Relaxed structures: Pb2ZrNbO6

A uniaxial stress strained Pb2ZrNbO6 along [110]. Positive strain is tensile. The atoms and the rest of the lattice relaxed, so that the only stress is the imposed one.

Pb2ZrNbO6 (P4/mmm), -1.5% uniaxial strain along [110], relaxed in PBEsol (VASP):
{"group": "Cmmm", "cell": {"a": 5.702, "b": 5.842, "c": 8.195}, "sites": [["Nb", "2c", 0, 0.5, 0.5], ["O", "4e", 0.25, 0.25, 0], ["O", "4f", 0.25, 0.25, 0.5], ["O", "4l", 0, 0.5, 0.257], ["Pb", "4k", 0, 0, 0.25], ["Zr", "2b", 0, 0.5, 0]]}

Pb2ZrNbO6 (P4/mmm), +1.5% uniaxial strain along [110], relaxed in PBEsol (VASP):
{"group": "Cmmm", "cell": {"a": 5.737, "b": 5.876, "c": 8.165}, "sites": [["Nb", "2c", 0, 0.5, 0.5], ["O", "4e", 0.25, 0.25, 0], ["O", "4f", 0.25, 0.25, 0.5], ["O", "4l", 0, 0.5, 0.2571], ["Pb", "4k", 0, 0, 0.25], ["Zr", "2b", 0, 0.5, 0]]}

Pb2ZrNbO6 (P4/mmm), +3% uniaxial strain along [110], relaxed in PBEsol (VASP):
{"group": "Cmmm", "cell": {"a": 5.687, "b": 5.963, "c": 8.148}, "sites": [["Nb", "2c", 0, 0.5, 0.5], ["O", "4e", 0.25, 0.25, 0], ["O", "4f", 0.25, 0.25, 0.5], ["O", "4l", 0, 0.5, 0.2572], ["Pb", "4k", 0, 0, 0.2504], ["Zr", "2b", 0, 0.5, 0]]}

Pb2ZrNbO6 (P4/mmm), +3% uniaxial strain along [110], other dimensions held, relaxed in PBEsol (VASP):
{"group": "Cmmm", "cell": {"a": 5.789, "b": 5.963, "c": 8.18}, "sites": [["Nb", "2c", 0, 0.5, 0.5], ["O", "4e", 0.25, 0.25, 0], ["O", "4f", 0.25, 0.25, 0.5], ["O", "4l", 0, 0.5, 0.2575], ["Pb", "4k", 0, 0, 0.2507], ["Zr", "2b", 0, 0.5, 0]]}
